Relaxed structures: V3Pt

In V3Pt, one V atom in 24 was replaced by Mo or W. All runs used one cell of 32 atoms, in which the atoms and the lattice relaxed.

V3Pt (Pm-3n), relaxed in SG4 (VASP):
{"group": "Pm-3n", "cell": {"a": 4.758}, "sites": [["Pt", "2a", 0, 0, 0], ["V", "6c", 0, 0.5, 0.25]]}

Mo substituting for V in V3Pt (Pm-3n), 1 in 24, relaxed in r2SCAN (our DFT code):
{"group": "I-4m2", "cell": {"a": 9.586, "c": 9.586}, "sites": [["Mo", "2d", 0, 0.5, 0.75], ["Pt", "8i", 0, 0.2455, 0.8793], ["Pt", "8i", 0, 0.2498, 0.3762], ["V", "2a", 0, 0, 0], ["V", "2b", 0, 0, 0.5], ["V", "2c", 0, 0.5, 0.25], ["V", "4e", 0, 0, 0.2509], ["V", "4f", 0, 0.5, 0.0023], ["V", "16j", 0.1254, 0.2501, 0.6261], ["V", "16j", 0.1255, 0.2508, 0.1264]]}

Mo substituting for V in V3Pt (Pm-3n), 1 in 24, relaxed in PBEsol (our DFT code):
{"group": "I-4m2", "cell": {"a": 9.527, "c": 9.53}, "sites": [["Mo", "2d", 0, 0.5, 0.75], ["Pt", "8i", 0, 0.2457, 0.8786], ["Pt", "8i", 0, 0.2496, 0.3758], ["V", "2a", 0, 0, 0], ["V", "2b", 0, 0, 0.5], ["V", "2c", 0, 0.5, 0.25], ["V", "4e", 0, 0, 0.2507], ["V", "4f", 0, 0.5, 0.0027], ["V", "16j", 0.1253, 0.2509, 0.1263], ["V", "16j", 0.1254, 0.2502, 0.6258]]}

Mo substituting for V in V3Pt (Pm-3n), 1 in 24, relaxed in SG4 (VASP):
{"group": "I-4m2", "cell": {"a": 9.534, "c": 9.538}, "sites": [["Mo", "2d", 0, 0.5, 0.75], ["Pt", "8i", 0, 0.246, 0.8785], ["Pt", "8i", 0, 0.2497, 0.3757], ["V", "2a", 0, 0, 0], ["V", "2b", 0, 0, 0.5], ["V", "2c", 0, 0.5, 0.25], ["V", "4e", 0, 0, 0.2506], ["V", "4f", 0, 0.5, 0.0026], ["V", "16j", 0.1253, 0.2507, 0.1262], ["V", "16j", 0.1254, 0.2501, 0.6257]]}

Mo substituting for V in V3Pt (Pm-3n), 1 in 24, relaxed in HSE06 (our DFT code):
{"group": "I-4m2", "cell": {"a": 9.544, "c": 9.551}, "sites": [["Mo", "2d", 0, 0.5, 0.75], ["Pt", "8i", 0, 0.2453, 0.8795], ["Pt", "8i", 0, 0.2501, 0.3758], ["V", "2a", 0, 0, 0], ["V", "2b", 0, 0, 0.5], ["V", "2c", 0, 0.5, 0.25], ["V", "4e", 0, 0, 0.2524], ["V", "4f", 0, 0.5, 0.0032], ["V", "16j", 0.1248, 0.2503, 0.6266], ["V", "16j", 0.126, 0.2504, 0.1259]]}

W substituting for V in V3Pt (Pm-3n), 1 in 24, relaxed in r2SCAN (our DFT code):
{"group": "I-4m2", "cell": {"a": 9.581, "c": 9.602}, "sites": [["Pt", "8i", 0, 0.2462, 0.8789], ["Pt", "8i", 0, 0.2496, 0.3758], ["V", "2a", 0, 0, 0], ["V", "2b", 0, 0, 0.5], ["V", "2c", 0, 0.5, 0.25], ["V", "4e", 0, 0, 0.2505], ["V", "4f", 0, 0.5, 0.0056], ["V", "16j", 0.125, 0.2502, 0.626], ["V", "16j", 0.1254, 0.2504, 0.1261], ["W", "2d", 0, 0.5, 0.75]]}
